Relaxed structures: SnSe

Sheets with different numbers of (001) layers were taken from layered SnSe, stacked as in the bulk. Each sheet stands free in vacuum, and its atoms and in-plane lattice relaxed.

SnSe (P21/m), relaxed in r2SCAN+rVV10 (our DFT code):
{"group": "P2_1/m", "cell": {"a": 4.416, "b": 4.165, "c": 6.165, "beta": 108.83}, "sites": [["Se", "2e", 0.3434, 0.75, 0.7054], ["Sn", "2e", 0.2087, 0.75, 0.237]]}

SnSe (P21/m), relaxed in LDA (CP2K):
{"group": "P2_1/m", "cell": {"a": 4.216, "b": 4.167, "c": 6.059, "beta": 108.4}, "sites": [["Se", "2e", 0.3484, 0.75, 0.7165], ["Sn", "2e", 0.1684, 0.75, 0.2464]]}

A sheet of SnSe (P21/m), 1 layer, relaxed in r2SCAN+rVV10 (our DFT code):
4
Lattice="4.2611 0 0 0 4.2611 0 0 0 16.0107" pbc="T T F"
Sn 1.065 4.06 6.586
Se 3.196 1.929 6.748
Se 1.065 4.06 9.263
Sn 3.196 1.929 9.425

A sheet of SnSe (P21/m), 1 layer, relaxed in rVV10 (our DFT code):
4
Lattice="4.3498 0 0 0 4.349 0 0 0 16.0107" pbc="T T F"
Se 3.262 1.969 6.65
Sn 1.087 4.144 6.613
Sn 3.262 1.969 9.398
Se 1.087 4.144 9.361

A sheet of SnSe (P21/m), 1 layer, relaxed in LDA (CP2K):
4
Lattice="4.2011 0 0 0 4.2011 0 0 0 16.0107" pbc="T T F"
Se 3.151 1.902 6.661
Sn 1.05 4.003 6.683
Sn 3.151 1.902 9.328
Se 1.05 4.003 9.35

A sheet of SnSe (P21/m), 2 layers, relaxed in r2SCAN+rVV10 (our DFT code):
8
Lattice="4.1433 0 0 0 4.5306 0 0 0 22.0181" pbc="T T F"
Sn 1.036 0.02 6.649
Se 3.107 1.874 6.921
Se 1.036 4.142 9.327
Sn 3.107 2.299 9.618
Sn 1.036 1.376 12.4
Se 3.107 4.063 12.691
Se 1.036 1.801 15.097
Sn 3.107 3.654 15.369

A sheet of SnSe (P21/m), 2 layers, relaxed in rVV10 (our DFT code):
8
Lattice="4.2862 0 0 0 4.495 0 0 0 22.0181" pbc="T T F"
Sn 1.072 0.011 6.58
Se 3.215 1.941 6.744
Se 1.072 4.185 9.328
Sn 3.215 2.276 9.516
Sn 1.072 1.37 12.502
Se 3.215 3.956 12.69
Se 1.072 1.705 15.274
Sn 3.215 3.634 15.439

A sheet of SnSe (P21/m), 2 layers, relaxed in LDA (CP2K):
8
Lattice="4.1487 0 0 0 4.3093 0 0 0 22.0181" pbc="T T F"
Sn 1.037 4.246 6.766
Se 3.112 1.838 6.901
Se 1.037 3.991 9.434
Sn 3.112 2.114 9.595
Sn 1.037 1.381 12.423
Se 3.112 3.814 12.584
Se 1.037 1.657 15.117
Sn 3.112 3.558 15.252

A sheet of SnSe (P21/m), 4 layers, relaxed in r2SCAN+rVV10 (our DFT code):
16
Lattice="4.1515 0 0 0 4.4837 0 0 0 34.0328" pbc="T T F"
Sn 1.038 4.299 6.846
Se 3.114 1.673 7.11
Se 1.038 3.912 9.53
Sn 3.114 2.063 9.814
Sn 1.038 1.114 12.57
Se 3.114 3.755 12.923
Se 1.038 1.503 15.304
Sn 3.114 4.14 15.658
Sn 1.038 3.133 18.375
Se 3.114 1.286 18.728
Se 1.038 3.517 21.11
Sn 3.114 1.676 21.463
Sn 1.038 0.726 24.219
Se 3.114 3.361 24.503
Se 1.038 1.116 26.923
Sn 3.114 2.974 27.187

A sheet of SnSe (P21/m), 4 layers, relaxed in rVV10 (our DFT code):
16
Lattice="4.3023 0 0 0 4.4391 0 0 0 34.0328" pbc="T T F"
Sn 1.076 4.436 6.589
Se 3.227 1.932 6.737
Se 1.076 4.146 9.345
Sn 3.227 2.23 9.516
Sn 1.076 1.341 12.51
Se 3.227 3.831 12.733
Se 1.076 1.566 15.306
Sn 3.227 4.056 15.53
Sn 1.076 3.145 18.503
Se 3.227 1.195 18.727
Se 1.076 3.369 21.299
Sn 3.227 1.42 21.523
Sn 1.076 0.531 24.517
Se 3.227 3.054 24.688
Se 1.076 0.829 27.295
Sn 3.227 2.764 27.444

A sheet of SnSe (P21/m), 4 layers, relaxed in LDA (CP2K):
16
Lattice="4.1481 0 0 0 4.2794 0 0 0 34.0328" pbc="T T F"
Sn 1.037 4.077 7.04
Se 3.111 1.702 7.173
Se 1.037 3.839 9.713
Sn 3.111 1.956 9.872
Sn 1.037 1.229 12.671
Se 3.111 3.605 12.921
Se 1.037 1.464 15.386
Sn 3.111 3.841 15.637
Sn 1.037 3.1 18.396
Se 3.111 1.197 18.647
Se 1.037 3.336 21.111
Sn 3.111 1.433 21.361
Sn 1.037 0.706 24.161
Se 3.111 3.103 24.32
Se 1.037 0.96 26.86
Sn 3.111 2.864 26.993
